Monoclinic In10N2AsP5Sb2 from first principles

In10N2AsP5Sb2 was derived from In5NAs3Sb (R3m; itself made from InAs by substitution) by replacing 83.3% of the As by P in an ordered pattern.

How was it computed?
We optimised the atoms and lattice with plane-wave PBEsol in VASP, keeping the symmetry. For comparison we relaxed it with the machine-learned potential PET-OMAD-S.

Computing times, on virtual CPUs of a shared Intel Xeon server
Method | k-points | One run
PBEsol (VASP) | 7×4×2 | 3.1 min on 12 CPUs
r2SCAN (VASP) | 7×4×2 | 7.3 min on 12 CPUs
PET-OMAD-S | n/a | under 1 s on 1 CPU
One run is the wall time to compute the 20-atom cell from scratch, at fixed geometry with those k-points, plus any analysis of its bands, orbitals and charges, which differs between methods.

The formation energy's elemental references include orthorhombic P. The density of states is a broadened average over interpolated bands, and can be 20% or more from the value at the Fermi level itself.

Where are the atoms?
The crystal is monoclinic (Pm). Its primitive cell in POSCAR format:
In10N2AsP5Sb2
1.0
-2.0534 -3.5566 0
-6.1835 3.57 0.0027
2.0669 -1.1933 -17.1641
N P As In Sb
2 5 1 10 2
Direct
0 0.9972 0.9984
0.5 0.5009 0.9972
0.5 0.891 0.1764
0 0.392 0.1749
0 0.2073 0.6137
0.5 0.7031 0.615
0 0.6054 0.8163
0.5 0.1062 0.8154
0.5 0.8413 0.0257
0 0.3423 0.0239
0 0.7406 0.2256
0.5 0.2408 0.2236
0 0.1581 0.4679
0.5 0.6541 0.4691
0.5 0.0544 0.6643
0 0.5567 0.6691
0 0.9515 0.8726
0.5 0.4632 0.8713
0 0.7971 0.391
0.5 0.297 0.3887

What does the calculation predict?
Property | Method and value
Formation energy (eV/atom) | PBEsol gives 0.015, PET-OMAD-S gives 0.015
Volume per atom (Å³) | PBEsol gives 25.16, PET-OMAD-S gives 25.12
Bulk modulus (GPa) | PET-OMAD-S gives 62
Density of states within 0.4 eV of E_F (states/eV per atom) | PBEsol gives 0.10

It has no band gap in PBEsol. The hybrid HSE06 in the program VASP has no result, as it failed a test of convergence.

What is known of its stability?
At 0 K, PET-OMAD-S finds no imaginary vibration in a supercell of 40 atoms.